Relaxed structures from a DFT study of interstitial Cr in Ga2O3 (R-3c)

They can include metastable forms and reference structures, such as a clean host or a free molecule. Learned potentials proposed many of the starting structures, and made any amorphous part.

A periodic cell (CrGa76O114, charge +4, atomic moments summing to 1.8 μB), relaxed in r2SCAN:
191
Lattice="7.4783 10.0743 4.4812 12.4638 -1.4392 -4.4812 -4.9855 11.5135 -4.4812" pbc="T T T"
O 8.229 8.508 -7.844
O 5.739 10.212 -7.846
O 8.457 11.528 -7.825
Ga 7.482 10.069 -7.02
Ga 7.464 7.204 -6.429
Ga 4.982 11.483 -6.438
Ga 9.98 11.512 -6.435
O 6.652 14.437 -5.655
O 9.214 4.459 -5.589
O 6.504 5.754 -5.606
O 11.462 5.79 -5.641
O 4.261 7.066 -5.609
O 9.213 7.088 -5.612
O 1.711 8.737 -5.629
O 6.729 8.771 -5.6
O 11.706 8.778 -5.598
O 3.996 10.056 -5.609
O 8.987 10.101 -5.591
O 1.736 11.37 -5.6
O 6.708 11.362 -5.61
O 11.707 11.398 -5.603
O 4.26 13.078 -5.577
O 9.225 13.135 -5.592
O 11.45 14.425 -5.584
Ga 7.469 4.312 -4.781
Ga 5.003 8.638 -4.766
Ga -0.001 8.666 -4.755
Ga 9.969 8.661 -4.787
Ga 2.467 12.933 -4.775
Ga 7.488 12.861 -4.806
Ga 12.485 12.944 -4.779
Ga 10.026 17.319 -4.814
Ga 7.47 15.813 -4.519
Ga 12.449 1.393 -4.223
Ga 5.005 5.757 -4.189
Ga 9.924 5.805 -4.248
Ga -2.501 10.091 -4.191
Ga 2.506 10.081 -4.182
Ga 7.481 10.056 -4.179
Ga 12.466 10.084 -4.196
Ga 12.47 18.72 -4.184
Ga 4.899 14.332 -4.135
Ga 10.058 14.34 -4.137
O 13.17 5.65 -3.506
O 8.466 0.007 -3.35
O 8.212 2.999 -3.358
O 13.269 3.027 -3.448
O 5.972 4.314 -3.364
O 10.906 4.281 -3.38
O 3.273 5.616 -3.368
O 5.747 7.328 -3.359
O 3.487 8.642 -3.374
O 8.471 8.631 -3.364
O 13.451 8.644 -3.367
O -1.51 8.66 -3.365
O 10.734 9.929 -3.354
O 0.764 9.951 -3.369
O 5.752 9.95 -3.359
O -1.739 11.65 -3.364
O 13.222 11.645 -3.364
O 3.261 11.653 -3.371
O 8.239 11.682 -3.369
O 10.966 12.92 -3.351
O 0.981 12.951 -3.364
O 6.008 12.969 -3.377
O -1.731 14.253 -3.362
O 13.202 14.267 -3.378
O 8.254 14.428 -3.392
O 5.873 15.859 -3.396
O 10.682 15.987 -3.39
O 15.702 15.968 -3.374
O 8.297 17.197 -3.41
O 13.431 17.275 -3.364
O 10.684 18.561 -3.372
O 10.745 1.334 -3.339
O 8.246 5.618 -3.346
O 0.767 7.339 -3.321
O 10.737 7.288 -3.349
O 3.214 14.261 -3.344
Ga -2.517 7.233 -2.571
Ga 2.542 7.203 -2.563
Ga 12.475 7.236 -2.57
Ga 9.885 2.82 -2.516
Ga 15.017 2.844 -2.535
Ga 5.001 2.868 -2.545
Cr 12.424 4.287 -2.455
Ga 7.476 7.194 -2.54
Ga -0.001 11.525 -2.542
Ga 4.984 11.502 -2.53
Ga 9.979 11.497 -2.521
Ga 14.95 11.507 -2.541
Ga 2.476 15.831 -2.519
Ga 12.47 15.831 -2.538
Ga 9.974 20.157 -2.521
Ga 7.482 15.834 -2.107
Ga 2.534 4.276 -1.953
Ga 7.465 4.313 -1.951
Ga 9.962 8.642 -1.959
Ga 14.951 8.641 -1.954
Ga 0.018 17.281 -1.958
Ga 4.98 0.005 -1.942
Ga 5.002 8.64 -1.937
Ga 0.018 8.684 -1.95
Ga 2.489 12.945 -1.936
Ga 7.461 12.9 -1.912
Ga 12.475 12.947 -1.942
Ga 17.411 12.948 -1.936
Ga 4.946 17.314 -1.912
Ga 10.034 17.284 -1.915
O 14.022 4.313 -1.206
O 11.693 5.676 -1.207
O 1.803 5.882 -1.171
O 4.228 1.571 -1.128
O 1.504 2.875 -1.114
O 6.508 2.869 -1.121
O 9.239 4.148 -1.101
O -0.772 4.198 -1.116
O 4.246 4.18 -1.115
O 6.743 5.877 -1.108
O 16.707 5.884 -1.131
O 4.024 7.192 -1.119
O 8.989 7.207 -1.132
O 13.925 7.176 -1.122
O 1.752 8.506 -1.125
O 6.731 8.496 -1.119
O 11.703 8.456 -1.117
O 16.672 8.493 -1.109
O 4.231 10.202 -1.12
O 9.21 10.213 -1.13
O 14.191 10.195 -1.123
O 1.508 11.513 -1.126
O 6.487 11.492 -1.119
O 11.475 11.513 -1.121
O 16.46 11.509 -1.11
O 4.239 12.823 -1.133
O 14.204 12.817 -1.126
O 9.207 12.858 -1.147
O 1.744 14.529 -1.117
O 11.708 14.526 -1.147
O 4.038 15.825 -1.144
O 1.75 17.142 -1.127
O 4.214 18.864 -1.128
O 6.49 20.142 -1.144
O 6.745 14.464 -1.025
O 9.036 15.884 -1.03
O 6.659 17.153 -1.028
Ga 0.047 5.797 -0.637
Ga 2.496 1.432 -0.301
Ga 5.004 5.746 -0.302
Ga 9.894 5.779 -0.322
Ga 2.498 10.081 -0.302
Ga 7.478 10.061 -0.29
Ga 12.46 10.09 -0.303
Ga 17.428 10.062 -0.302
Ga 4.961 14.38 -0.267
Ga 10.003 14.381 -0.276
Ga 2.479 18.725 -0.291
Ga 4.993 2.871 0.284
Ga 2.54 7.212 0.257
Ga 7.465 7.198 0.3
Ga 12.462 7.293 0.326
Ga 4.98 11.509 0.301
Ga 9.974 11.5 0.296
Ga 14.942 11.502 0.286
Ga 2.481 15.839 0.3
Ga 7.479 15.833 0.493
O 5.726 4.448 1.131
O 8.491 5.732 1.115
O 3.439 5.761 1.14
O 10.725 7.013 1.088
O 5.735 7.06 1.119
O 3.239 8.76 1.137
O 8.235 8.754 1.117
O 13.236 8.787 1.127
O 5.97 10.076 1.124
O 10.954 10.053 1.101
O 3.248 11.382 1.12
O 8.238 11.376 1.109
O 13.215 11.376 1.116
O 5.731 13.082 1.135
O 10.731 13.072 1.112
O 3.468 14.4 1.12
O 8.467 14.379 1.162
O 5.726 15.704 1.161
Ga 4.99 8.644 1.941
Ga 9.962 8.639 1.942
Ga 7.471 12.919 1.929
Ga 7.476 10.067 2.534
O 6.487 8.642 3.36
O 9.21 9.951 3.357
O 6.709 11.647 3.36

A periodic cell (CrGa76O114, charge +2, atomic moments summing to 1.8 μB), relaxed in r2SCAN:
191
Lattice="7.4783 10.0743 4.4812 12.4638 -1.4392 -4.4812 -4.9855 11.5135 -4.4812" pbc="T T T"
O 8.24 8.5 -7.838
O 5.746 10.204 -7.842
O 8.474 11.495 -7.84
Ga 7.485 10.068 -7.008
Ga 7.471 7.204 -6.431
Ga 4.97 11.469 -6.417
Ga 9.977 11.517 -6.427
O 6.483 5.773 -5.604
O 11.468 5.767 -5.616
O 4.228 7.063 -5.598
O 9.211 7.064 -5.601
O 1.737 8.762 -5.602
O 6.717 8.771 -5.602
O 11.703 8.768 -5.605
O 3.998 10.056 -5.594
O 8.983 10.083 -5.602
O 1.739 11.382 -5.607
O 6.712 11.405 -5.621
O 11.709 11.385 -5.609
O 9.215 13.084 -5.605
O 11.485 14.393 -5.601
O 9.234 15.705 -5.592
O 9.186 4.397 -5.546
O 4.246 13.038 -5.538
O 6.527 14.427 -5.536
Ga 7.393 4.33 -4.784
Ga 12.52 4.382 -4.782
Ga 0.002 8.642 -4.783
Ga 4.983 8.626 -4.767
Ga 9.97 8.657 -4.78
Ga 2.473 12.942 -4.761
Ga 7.496 12.939 -4.758
Ga 12.46 12.954 -4.783
Ga 9.982 17.274 -4.769
Cr 9.971 2.878 -4.473
Ga 12.549 1.422 -4.178
Ga 4.963 5.767 -4.182
Ga 9.943 5.837 -4.177
Ga -2.492 10.086 -4.196
Ga 2.489 10.07 -4.183
Ga 7.476 10.065 -4.185
Ga 12.455 10.072 -4.195
Ga 9.977 14.392 -4.181
Ga 12.468 18.685 -4.182
Ga 4.986 14.392 -4.013
O 10.759 1.351 -3.416
O 8.254 2.959 -3.417
O 5.963 4.313 -3.362
O 10.9 4.323 -3.416
O 3.236 5.626 -3.359
O 13.218 5.631 -3.359
O 0.754 7.329 -3.356
O 5.736 7.322 -3.358
O 10.735 7.347 -3.358
O 3.473 8.637 -3.354
O 8.458 8.627 -3.368
O 13.449 8.644 -3.358
O -1.506 8.655 -3.371
O 0.756 9.949 -3.362
O 5.742 9.939 -3.365
O 10.724 9.945 -3.365
O -1.734 11.646 -3.365
O 3.24 11.641 -3.359
O 8.232 11.636 -3.364
O 13.2 11.641 -3.371
O 0.976 12.958 -3.367
O 10.95 12.951 -3.362
O -1.744 14.266 -3.368
O 8.241 14.255 -3.356
O 13.221 14.261 -3.358
O 10.727 15.961 -3.355
O 8.464 17.272 -3.366
O 13.454 17.261 -3.359
O 10.734 18.577 -3.359
O 8.475 -0.009 -3.348
O 13.219 3.026 -3.345
O 8.218 5.616 -3.347
O 5.974 12.938 -3.336
O 3.233 14.262 -3.338
O 15.724 15.94 -3.34
O 5.751 15.974 -3.336
Ga 4.974 2.876 -2.529
Ga 14.97 2.881 -2.527
Ga -2.474 7.24 -2.546
Ga 2.492 7.205 -2.534
Ga 7.469 7.205 -2.528
Ga 12.467 7.208 -2.528
Ga -0.003 11.514 -2.539
Ga 4.977 11.489 -2.541
Ga 9.973 11.51 -2.541
Ga 14.909 11.507 -2.549
Ga 7.505 15.835 -2.538
Ga 12.458 15.827 -2.535
Ga 2.475 15.85 -2.542
Ga 9.967 20.135 -2.53
Ga 9.971 2.879 -2.182
Ga 0.005 8.65 -1.955
Ga 14.954 8.626 -1.95
Ga 12.45 12.951 -1.956
Ga 4.987 -0.007 -1.946
Ga 2.502 4.322 -1.95
Ga 12.509 4.325 -1.932
Ga 7.447 4.351 -1.936
Ga 4.983 8.629 -1.94
Ga 9.964 8.639 -1.945
Ga 2.469 12.947 -1.943
Ga 7.493 12.933 -1.938
Ga -0.003 17.274 -1.939
Ga 4.995 17.294 -1.94
Ga 9.977 17.269 -1.942
O 4.241 1.571 -1.122
O 1.514 2.882 -1.12
O 6.52 2.875 -1.14
O -0.784 4.237 -1.064
O 4.237 4.188 -1.122
O 9.168 4.195 -1.057
O 1.759 5.891 -1.121
O 6.709 5.899 -1.113
O 11.694 5.867 -1.14
O 16.698 5.887 -1.117
O 4.002 7.198 -1.115
O 8.988 7.194 -1.125
O 13.972 7.189 -1.121
O 1.729 8.503 -1.113
O 6.72 8.506 -1.12
O 11.703 8.493 -1.121
O 16.687 8.484 -1.123
O 4.223 10.202 -1.116
O 9.214 10.205 -1.127
O 14.203 10.201 -1.121
O 1.509 11.511 -1.116
O 6.495 11.504 -1.124
O 11.483 11.508 -1.125
O 16.525 11.514 -1.065
O 4.222 12.81 -1.145
O 9.219 12.822 -1.116
O 14.199 12.803 -1.137
O 1.731 14.528 -1.125
O 6.738 14.522 -1.143
O 11.713 14.517 -1.114
O 3.997 15.845 -1.145
O 8.996 15.827 -1.115
O 1.739 17.149 -1.116
O 6.732 17.144 -1.123
O 4.23 18.845 -1.117
O 6.497 20.149 -1.128
Ga 4.986 14.393 -0.465
Ga 2.515 1.427 -0.3
Ga 4.977 5.762 -0.286
Ga 9.973 5.778 -0.278
Ga 17.478 9.994 -0.303
Ga 2.485 10.073 -0.294
Ga 7.481 10.069 -0.3
Ga 12.442 10.06 -0.301
Ga 9.976 14.387 -0.294
Ga 2.497 18.719 -0.294
Ga 4.978 2.885 0.295
Ga 2.512 7.21 0.301
Ga 7.475 7.199 0.299
Ga 12.472 7.197 0.297
Ga 14.899 11.448 0.302
Ga 4.984 11.494 0.277
Ga 9.978 11.509 0.286
Ga 2.476 15.846 0.277
Ga 7.499 15.842 0.28
O 5.736 4.45 1.116
O 3.473 5.763 1.124
O 8.462 5.765 1.123
O 5.742 7.065 1.127
O 10.733 7.068 1.116
O 3.253 8.777 1.123
O 8.236 8.764 1.118
O 13.227 8.768 1.112
O 5.968 10.077 1.123
O 10.953 10.072 1.115
O 3.263 11.404 1.141
O 8.246 11.371 1.11
O 13.195 11.38 1.121
O 5.787 13.077 1.057
O 10.718 13.083 1.122
O 3.444 14.357 1.056
O 8.435 14.396 1.143
O 5.725 15.744 1.058
Ga 4.995 8.633 1.945
Ga 9.972 8.642 1.94
Ga 7.507 12.918 1.935
Ga 4.983 14.392 2.187
Ga 7.486 10.066 2.525
O 6.739 11.653 3.345
O 6.5 8.644 3.368
O 9.219 9.948 3.356

A periodic cell (CrGa76O114, charge +6), relaxed in r2SCAN:
191
Lattice="7.4783 10.0743 4.4812 12.4638 -1.4392 -4.4812 -4.9855 11.5135 -4.4812" pbc="T T T"
O 8.241 8.499 -7.82
O 5.744 10.222 -7.849
O 8.458 11.504 -7.842
Ga 7.482 10.067 -6.999
Ga 7.456 7.219 -6.423
Ga 4.974 11.468 -6.419
Ga 9.987 11.513 -6.424
O 9.251 4.501 -5.601
O 6.518 5.767 -5.595
O 4.242 7.055 -5.564
O 9.266 7.084 -5.639
O 1.703 8.698 -5.595
O 6.729 8.767 -5.587
O 11.704 8.774 -5.59
O 3.983 10.045 -5.611
O 8.987 10.099 -5.588
O 1.718 11.357 -5.595
O 6.708 11.356 -5.605
O 11.717 11.387 -5.599
O 4.227 13.047 -5.579
O 9.225 13.103 -5.621
O 6.505 14.325 -5.618
O 11.511 14.408 -5.578
O 9.264 15.739 -5.616
O 11.686 5.676 -5.417
Ga 7.477 15.827 -5.141
Ga 7.467 4.32 -4.77
Ga 5 8.637 -4.769
Ga -0.025 8.708 -4.799
Ga 9.975 8.689 -4.766
Ga 2.465 12.936 -4.775
Ga 7.497 12.869 -4.795
Ga 12.488 12.937 -4.772
Ga 10.033 17.326 -4.797
Ga 12.423 1.307 -4.235
Ga 5.003 5.758 -4.171
Ga 9.873 5.858 -4.239
Ga -2.503 10.09 -4.174
Ga 2.499 10.09 -4.203
Ga 7.478 10.059 -4.171
Ga 12.475 10.076 -4.18
Ga 12.475 18.718 -4.175
Ga 4.951 14.322 -4.146
Ga 10.046 14.397 -4.145
Cr 12.462 4.318 -4.012
O 8.214 14.376 -3.514
O 5.854 15.918 -3.518
O 8.369 17.195 -3.515
O 10.737 1.342 -3.369
O 8.258 3.017 -3.371
O 5.965 4.313 -3.353
O 8.225 5.63 -3.362
O 10.749 7.297 -3.369
O 8.473 8.622 -3.366
O 13.44 8.606 -3.371
O 3.49 8.67 -3.375
O -1.733 11.645 -3.353
O 3.243 11.643 -3.363
O 13.229 11.644 -3.361
O 8.242 11.668 -3.358
O 0.976 12.943 -3.362
O -1.761 14.279 -3.369
O 13.221 14.257 -3.36
O 15.674 15.96 -3.377
O 13.442 17.282 -3.351
O 10.7 18.573 -3.36
O 8.46 0.01 -3.349
O 13.176 2.98 -3.324
O 10.947 4.369 -3.324
O 3.199 5.598 -3.323
O 13.267 5.603 -3.324
O 5.731 7.324 -3.337
O -1.462 8.608 -3.325
O 0.765 9.886 -3.349
O 5.752 9.941 -3.349
O 10.735 9.937 -3.349
O 5.983 12.928 -3.34
O 10.958 12.953 -3.346
O 3.245 14.256 -3.346
O 10.738 15.988 -3.338
O 0.764 7.144 -3.243
Ga -2.59 7.253 -2.607
Ga 2.59 7.254 -2.604
Ga 4.988 2.875 -2.534
Ga 7.468 7.194 -2.52
Ga 0.003 11.516 -2.535
Ga 4.967 11.488 -2.529
Ga 9.987 11.517 -2.536
Ga 14.95 11.511 -2.535
Ga 2.488 15.816 -2.535
Ga 7.48 15.83 -2.501
Ga 12.494 15.83 -2.527
Ga 9.959 20.159 -2.539
Ga 9.919 2.8 -2.446
Ga 15.044 2.875 -2.445
Ga 12.42 7.274 -2.449
Ga 0 5.755 -2.053
Ga 4.97 0.021 -1.947
Ga 2.539 4.266 -1.896
Ga 7.469 4.303 -1.943
Ga 5.016 8.645 -1.937
Ga 14.948 8.646 -1.944
Ga 0.021 8.701 -1.897
Ga 9.939 8.664 -1.935
Ga 2.481 12.931 -1.95
Ga 7.449 12.89 -1.947
Ga 17.38 12.937 -1.897
Ga 12.487 12.954 -1.946
Ga 0.043 17.281 -1.939
Ga 4.947 17.324 -1.949
Ga 10.037 17.278 -1.946
O 3.995 7.144 -1.156
O 6.688 14.511 -1.162
O 9.015 15.808 -1.161
O 6.73 17.174 -1.163
O 4.209 1.588 -1.125
O 1.446 2.882 -1.118
O 6.496 2.868 -1.117
O 4.24 4.186 -1.108
O 9.227 4.166 -1.14
O 6.745 5.876 -1.108
O 11.65 5.908 -1.137
O 16.723 5.888 -1.126
O 8.974 7.218 -1.125
O 13.951 7.192 -1.141
O 1.765 8.445 -1.119
O 6.722 8.497 -1.107
O 11.68 8.521 -1.097
O 16.674 8.49 -1.109
O 4.228 10.182 -1.114
O 9.201 10.235 -1.13
O 14.192 10.208 -1.117
O 1.505 11.488 -1.127
O 6.479 11.507 -1.084
O 11.469 11.54 -1.111
O 16.46 11.504 -1.108
O 4.216 12.789 -1.109
O 14.224 12.828 -1.125
O 9.172 12.885 -1.113
O 1.766 14.519 -1.112
O 11.743 14.528 -1.106
O 4.079 15.837 -1.115
O 1.771 17.137 -1.13
O 4.232 18.856 -1.085
O 6.473 20.177 -1.108
O -0.789 4.402 -0.936
O 1.567 5.75 -0.937
Ga 2.491 1.426 -0.287
Ga 5.03 5.727 -0.286
Ga 9.894 5.781 -0.317
Ga 2.501 10.079 -0.288
Ga 7.473 10.061 -0.291
Ga 12.464 10.104 -0.29
Ga 17.401 10.051 -0.286
Ga 4.934 14.335 -0.319
Ga 10.044 14.378 -0.315
Ga 2.483 18.722 -0.29
Ga 7.477 15.83 0.007
Ga 2.629 7.226 0.243
Ga 4.98 2.867 0.303
Ga 7.467 7.2 0.309
Ga 12.423 7.255 0.334
Ga 4.976 11.499 0.308
Ga 9.982 11.501 0.281
Ga 14.946 11.519 0.302
Ga 2.474 15.829 0.281
O 5.732 4.443 1.131
O 3.439 5.749 1.112
O 8.479 5.734 1.12
O 5.726 7.059 1.113
O 10.698 7.061 1.14
O 3.258 8.768 1.118
O 8.227 8.756 1.129
O 13.215 8.769 1.135
O 5.97 10.085 1.141
O 10.953 10.078 1.12
O 3.245 11.385 1.128
O 8.255 11.351 1.105
O 13.212 11.391 1.121
O 10.672 13.104 1.133
O 3.518 14.428 1.132
O 5.74 13.14 1.156
O 8.297 14.474 1.238
O 5.895 15.8 1.238
Ga 7.478 12.837 1.879
Ga 4.992 8.644 1.958
Ga 9.957 8.66 1.95
Ga 7.472 10.044 2.54
O 6.682 11.678 3.326
O 6.492 8.64 3.372
O 9.196 9.956 3.366

A periodic cell (CrGa76O114, charge +3, atomic moments summing to 2.7 μB), relaxed in r2SCAN:
191
Lattice="7.4783 10.0743 4.4812 12.4638 -1.4392 -4.4812 -4.9855 11.5135 -4.4812" pbc="T T T"
O 8.24 8.499 -7.835
O 5.746 10.238 -7.846
O 8.467 11.495 -7.836
Ga 7.485 10.066 -7.004
Ga 7.471 7.207 -6.437
Ga 4.967 11.461 -6.395
Ga 9.977 11.514 -6.424
O 9.198 4.293 -5.59
O 11.447 5.744 -5.592
O 6.489 5.775 -5.609
O 9.21 7.031 -5.597
O 4.233 7.058 -5.599
O 1.738 8.762 -5.604
O 6.715 8.773 -5.606
O 11.698 8.76 -5.603
O 3.994 10.05 -5.6
O 8.981 10.077 -5.601
O 1.744 11.383 -5.618
O 6.713 11.412 -5.624
O 11.708 11.382 -5.607
O 9.211 13.088 -5.617
O 11.483 14.394 -5.603
O 9.239 15.704 -5.6
O 4.25 13.017 -5.504
O 6.543 14.439 -5.502
Ga 7.4 4.348 -4.798
Ga 12.527 4.37 -4.797
Ga 0.005 8.646 -4.783
Ga 4.982 8.62 -4.767
Ga 9.966 8.65 -4.782
Ga 2.469 12.936 -4.751
Ga 12.455 12.954 -4.782
Ga 9.986 17.276 -4.77
Ga 7.503 12.936 -4.749
Cr 9.971 2.877 -4.481
Ga 12.541 1.41 -4.166
Ga 4.968 5.759 -4.18
Ga 9.961 5.839 -4.164
Ga -2.492 10.091 -4.196
Ga 2.486 10.064 -4.183
Ga 7.477 10.059 -4.182
Ga 12.451 10.07 -4.195
Ga 9.981 14.392 -4.182
Ga 12.472 18.693 -4.181
Ga 4.986 14.391 -3.953
O 8.495 0.013 -3.372
O 10.745 1.462 -3.373
O 8.358 2.916 -3.373
O 13.19 3.033 -3.371
O 5.994 4.296 -3.365
O 10.811 4.255 -3.374
O 3.24 5.622 -3.36
O 8.229 5.589 -3.372
O 13.187 5.614 -3.364
O 5.741 7.312 -3.36
O 10.74 7.343 -3.354
O 3.474 8.633 -3.356
O 8.461 8.615 -3.374
O 13.45 8.646 -3.355
O -1.503 8.659 -3.365
O 0.754 9.947 -3.362
O 5.741 9.932 -3.37
O 10.723 9.939 -3.364
O 3.233 11.632 -3.355
O 8.236 11.631 -3.366
O 13.196 11.641 -3.364
O -1.739 11.651 -3.363
O 0.971 12.956 -3.368
O 10.952 12.95 -3.362
O -1.755 14.27 -3.374
O 8.251 14.251 -3.353
O 10.729 15.963 -3.357
O 8.469 17.273 -3.371
O 13.455 17.266 -3.361
O 10.739 18.585 -3.361
O 0.749 7.327 -3.347
O 5.978 12.931 -3.324
O 3.226 14.261 -3.325
O 13.225 14.257 -3.347
O 15.721 15.932 -3.338
O 5.754 15.981 -3.324
Ga -2.475 7.247 -2.566
Ga 14.904 11.504 -2.566
Ga 4.973 2.879 -2.524
Ga 14.963 2.883 -2.532
Ga 2.493 7.203 -2.537
Ga 7.472 7.197 -2.532
Ga 12.47 7.209 -2.523
Ga -0.008 11.511 -2.54
Ga 4.973 11.477 -2.544
Ga 9.979 11.507 -2.542
Ga 7.515 15.835 -2.542
Ga 12.458 15.828 -2.538
Ga 2.469 15.858 -2.546
Ga 9.972 20.14 -2.534
Ga 9.972 2.877 -2.092
Ga 2.504 4.32 -1.954
Ga -0.001 8.644 -1.952
Ga 14.952 8.626 -1.955
Ga 12.458 12.948 -1.952
Ga 4.985 -0.007 -1.942
Ga 12.515 4.325 -1.916
Ga 7.445 4.356 -1.917
Ga 4.983 8.622 -1.941
Ga 9.966 8.64 -1.942
Ga 2.459 12.945 -1.939
Ga 7.5 12.923 -1.936
Ga -0.008 17.276 -1.94
Ga 5 17.304 -1.937
Ga 9.982 17.272 -1.942
O 4.219 12.801 -1.158
O 6.746 14.521 -1.156
O 3.993 15.851 -1.158
O 4.238 1.575 -1.121
O 1.485 2.9 -1.116
O 6.527 2.87 -1.143
O 4.239 4.189 -1.126
O -0.88 4.28 -1.109
O 1.756 5.885 -1.126
O 6.708 5.904 -1.119
O 11.687 5.863 -1.145
O 16.7 5.893 -1.119
O 3.996 7.196 -1.117
O 8.988 7.188 -1.136
O 13.972 7.187 -1.126
O 1.72 8.495 -1.107
O 6.721 8.503 -1.122
O 11.709 8.494 -1.12
O 16.683 8.488 -1.128
O 4.222 10.194 -1.115
O 9.218 10.205 -1.125
O 14.232 10.218 -1.116
O 1.504 11.509 -1.111
O 6.498 11.492 -1.128
O 11.493 11.508 -1.122
O 16.609 11.575 -1.109
O 9.224 12.817 -1.111
O 14.229 12.798 -1.111
O 1.721 14.53 -1.13
O 11.725 14.513 -1.108
O 9.002 15.827 -1.114
O 6.74 17.15 -1.128
O 1.735 17.152 -1.116
O 4.23 18.85 -1.112
O 6.495 20.151 -1.126
O 9.151 4.201 -1.022
Ga 4.985 14.391 -0.527
Ga 2.509 1.435 -0.301
Ga 4.974 5.765 -0.287
Ga 9.972 5.784 -0.268
Ga 17.462 9.992 -0.317
Ga 2.482 10.068 -0.298
Ga 7.485 10.064 -0.301
Ga 12.452 10.061 -0.302
Ga 9.982 14.385 -0.297
Ga 2.494 18.724 -0.297
Ga 4.973 2.885 0.298
Ga 2.501 7.208 0.302
Ga 7.474 7.203 0.299
Ga 12.476 7.2 0.299
Ga 4.988 11.484 0.266
Ga 9.983 11.506 0.287
Ga 14.89 11.462 0.317
Ga 2.468 15.846 0.265
Ga 7.503 15.846 0.269
O 5.807 13.068 1.021
O 3.428 14.343 1.019
O 5.722 15.766 1.021
O 5.732 4.453 1.111
O 3.463 5.763 1.121
O 8.46 5.775 1.127
O 5.739 7.065 1.125
O 10.735 7.074 1.115
O 3.248 8.775 1.121
O 8.236 8.765 1.12
O 13.235 8.775 1.107
O 5.97 10.08 1.134
O 10.96 10.074 1.117
O 3.272 11.406 1.144
O 8.249 11.365 1.116
O 13.198 11.386 1.127
O 10.717 13.083 1.127
O 8.43 14.4 1.144
Ga 4.992 8.631 1.942
Ga 9.972 8.647 1.939
Ga 7.513 12.913 1.916
Ga 4.985 14.393 2.088
Ga 7.484 10.073 2.529
O 6.498 8.655 3.373
O 9.214 9.957 3.358
O 6.729 11.681 3.37
